Relaxed structures: FeCo7Ni2

The amount of Zn in FeCo7Ni2 was varied, by putting it in place of one Co atom (site 3 of 7) in cells of 40 and 10 atoms. In each cell the atoms and the lattice relaxed.

FeCo7Ni2 (P3m1), spin-polarized, relaxed in PBEsol (our DFT code):
{"group": "P3m1", "cell": {"a": 2.455, "c": 19.982}, "sites": [["Co", "1b", "1/3", "2/3", 0.0516], ["Co", "1b", "1/3", "2/3", 0.2495], ["Co", "1b", "1/3", "2/3", 0.4473], ["Co", "1b", "1/3", "2/3", 0.851], ["Co", "1c", "2/3", "1/3", 0.15], ["Co", "1c", "2/3", "1/3", 0.349], ["Co", "1c", "2/3", "1/3", 0.7531], ["Fe", "1b", "1/3", "2/3", 0.6493], ["Ni", "1c", "2/3", "1/3", 0.5479], ["Ni", "1c", "2/3", "1/3", 0.9513]]}

FeCo7Ni2 (P3m1), spin-polarized, relaxed in AM05 (VASP):
{"group": "P3m1", "cell": {"a": 2.45, "c": 19.927}, "sites": [["Co", "1b", "1/3", "2/3", 0.0517], ["Co", "1b", "1/3", "2/3", 0.2494], ["Co", "1b", "1/3", "2/3", 0.4472], ["Co", "1b", "1/3", "2/3", 0.8511], ["Co", "1c", "2/3", "1/3", 0.1501], ["Co", "1c", "2/3", "1/3", 0.3488], ["Co", "1c", "2/3", "1/3", 0.7532], ["Fe", "1b", "1/3", "2/3", 0.6494], ["Ni", "1c", "2/3", "1/3", 0.5479], ["Ni", "1c", "2/3", "1/3", 0.9513]]}

Zn substituting for Co (site 3 of 7) in FeCo7Ni2 (P3m1), 3.57% Zn, spin-polarized, relaxed in PBEsol (our DFT code):
{"group": "P3m1", "cell": {"a": 4.923, "c": 20.022}, "sites": [["Co", "1a", 0, 0, 0.0503], ["Co", "1a", 0, 0, 0.4487], ["Co", "1a", 0, 0, 0.8508], ["Co", "1c", "2/3", "1/3", 0.1496], ["Co", "1c", "2/3", "1/3", 0.3494], ["Co", "1c", "2/3", "1/3", 0.7531], ["Co", "3d", 0, 0.5, 0.0509], ["Co", "3d", 0.0002, 0.5001, 0.8507], ["Co", "3d", 0.0021, 0.501, 0.2494], ["Co", "3d", 0.1666, 0.3333, 0.7531], ["Co", "3d", 0.1673, 0.3347, 0.3513], ["Co", "3d", 0.1673, 0.3347, 0.1476], ["Co", "3d", 0.5001, 0.0001, 0.448], ["Fe", "1a", 0, 0, 0.6498], ["Fe", "3d", 0.5001, 0.0002, 0.6496], ["Ni", "1c", "2/3", "1/3", 0.5485], ["Ni", "1c", "2/3", "1/3", 0.9506], ["Ni", "3d", 0.1668, 0.3336, 0.9506], ["Ni", "3d", 0.1669, 0.3337, 0.5486], ["Zn", "1a", 0, 0, 0.2495]]}

Zn substituting for Co (site 3 of 7) in FeCo7Ni2 (P3m1), 14.3% Zn, spin-polarized, relaxed in PBEsol (our DFT code):
10
Lattice="2.4773 0 0 -1.2386 2.1454 0 0 0 20.1451" pbc="T T T"
Co 0 1.43 0.971
Co 1.239 0.715 2.893
Zn 0 1.43 5.025
Co 1.239 0.715 7.158
Co 0 1.43 9.077
Ni 1.239 0.715 11.083
Fe 0 1.43 13.105
Co 1.239 0.715 15.174
Co 0 1.43 17.121
Ni 1.239 0.715 19.118

Zn substituting for Co (site 3 of 7) in FeCo7Ni2 (P3m1), 14.3% Zn, spin-polarized, relaxed in AM05 (VASP):
10
Lattice="2.4728 0 0 -1.2364 2.1415 0 0 0 20.0981" pbc="T T T"
Co 0 1.428 0.967
Co 1.236 0.714 2.882
Zn 0 1.428 5.013
Co 1.236 0.714 7.145
Co 0 1.428 9.058
Ni 1.236 0.714 11.058
Fe 0 1.428 13.077
Co 1.236 0.714 15.139
Co 0 1.428 17.081
Ni 1.236 0.714 19.073
